Computed properties of Ti3Br2Cl4 (Cm)

This crystal was built from TiCl2 (R3m) by replacing 33.3% of the Cl by Br in an ordered pattern, then rearranging the Br and Cl atoms into a pattern of space group Cm.

How was it computed?
Structure relaxed by HSE06+D3 in the program VASP. Relaxed separately: r2SCAN+D3(BJ) (VASP) and the machine-learned potential PET-MAD-S 1.6+D3(BJ).

Computing times, on virtual CPUs of a shared Intel Xeon server
Method | k-points | One run
HSE06+D3 (VASP) | 3×3×3 | 9.8 min on 16 CPUs
r2SCAN+D3(BJ) (VASP) | 5×5×4 | 3.8 min on 2 CPUs
SCAN+rVV10 (VASP) | 5×5×4 | 6.6 min on 1 CPU
r2SCAN+rVV10 (VASP) | 5×5×4 | 6.3 min on 1 CPU
DD-r2SCANH (VASP) | 3×3×2 | 2.8 min on 8 CPUs
evGW0@r2SCAN (VASP) | 3×3×2 | 17 min on 16 CPUs
PET-MAD-S 1.6+D3(BJ) | n/a | under 1 s on 1 CPU
One run is the wall time to compute the 9-atom cell from scratch, at fixed geometry with those k-points, plus any analysis of its bands, orbitals and charges, which differs between methods. One run of DD-r2SCANH (VASP) leaves out the run for its permittivity. Semilocal runs correct the energies, forces and stresses of HSE06+D3 (VASP) for a coarse k-mesh, and a single run's time leaves them out.

The formation energy's elemental references include the Br2 molecule. HSE06+D3 (VASP): In tests on layered crystals, this functional mostly had a layer's own lattice within 1%, but put the layers 2 to 3% too far apart. The HSE06+D3 k-mesh is coarse, which can put its gap about 0.05 eV off.

What does the calculation predict?
Property | HSE06+D3 | r2SCAN+D3(BJ) | PET-MAD-S 1.6+D3(BJ)
Band gap (eV) | 1.21 | 0.81 | n/a
Formation energy (eV/atom) | n/a | −1.704 | −1.703
Volume per atom (Å³) | 20.35 | 20.23 | 20.25
Bulk modulus (GPa) | n/a | n/a | 37

In HSE06+D3 the gap is indirect; the valence edge is mainly Ti d. The self-consistent evGW0@r2SCAN in the program VASP gives a band gap of 1.30 eV. G0W0@HSE06 in the program VASP has no result, as it puts an empty level below a filled one.

What is known of its stability?
At 0 K, PET-MAD-S 1.6+D3(BJ) finds no imaginary vibration in a supercell of 72 atoms.

Where are the atoms?
The crystal is monoclinic, Cm (No. 8), with a = 5.680 Å, b = 9.842 Å, c = 6.866 Å, β = 107.4°. Its sites are Br 2a (0.566, 0, 0.719), 2a (0.756, 0, 0.240); Cl 4b (0.075, 0.167, 0.742), 4b (0.247, 0.167, 0.218); Ti 4b (0.331, 0.330, 0.980), 2a (0.321, 0, 0.980). Ti has 2 Br at 2.58 and 4 Cl at 2.44 Å.